Crystal record: Mn3Zn11 (Immm)

The starting structure is a calculated one from the Alexandria database (agm005532790).

Method
Structure relaxed by PBEsol in a DFT program. Relaxed separately: the machine-learned potential MACE-MPA-0 and r2SCAN.

Computing times, on virtual CPUs of a shared AMD EPYC server
Method | k-points | One run
PBEsol | 12×12×12 | 3.3 min on 8 CPUs
r2SCAN | 12×12×12 | 86 s on 8 CPUs
MACE-MPA-0 | n/a | under 1 s on 1 CPU
One run is the wall time to compute the 14-atom cell from scratch, at fixed geometry with those k-points, plus any analysis of its bands, orbitals and charges, which differs between methods.

The formation energy's elemental references include antiferromagnetic fcc Mn. Bulk Mn3Zn11 was computed with parallel spins. At its relaxed geometry under PBEsol, the lower of two antiparallel starts ends within 15 meV per magnetic atom, so the true order is left open. The k-mesh alone can make changes of about 3% in the density of states, so its trend here is hardly resolved.

Structure
The crystal is orthorhombic (Immm). Its primitive cell in fractional coordinates:
a, b, c = 2.656, 8.689, 8.689 Å; α, β, γ = 86.82°, 81.21°, 98.79°
Mn 0 0 0
Mn 0 0.3179 0.3179
Mn 0 0.6821 0.6821
Zn 0.5 0.5 0.5
Zn 0.2966 0.7966 0.2034
Zn 0.7034 0.2034 0.7966
Zn 0.3173 0.4566 0.822
Zn 0.6827 0.5434 0.178
Zn 0.6827 0.822 0.4566
Zn 0.3173 0.178 0.5434
Zn 0.394 0.7237 0.9358
Zn 0.606 0.2763 0.0642
Zn 0.606 0.9358 0.7237
Zn 0.394 0.0642 0.2763

Properties
Formation energy (eV/atom): PBEsol gives 0.065, MACE-MPA-0 gives 0.020
Spin moment per atom (μB): PBEsol gives 0.58, r2SCAN gives 0.76
Volume per atom (Å³): PBEsol gives 13.94, MACE-MPA-0 gives 14.93
Bulk modulus (GPa): MACE-MPA-0 gives 76

It has no band gap in PBEsol.

Stability
At 0 K, PBEsol finds no imaginary vibration at the zone centre. In PBEsol it is unstable against its elements.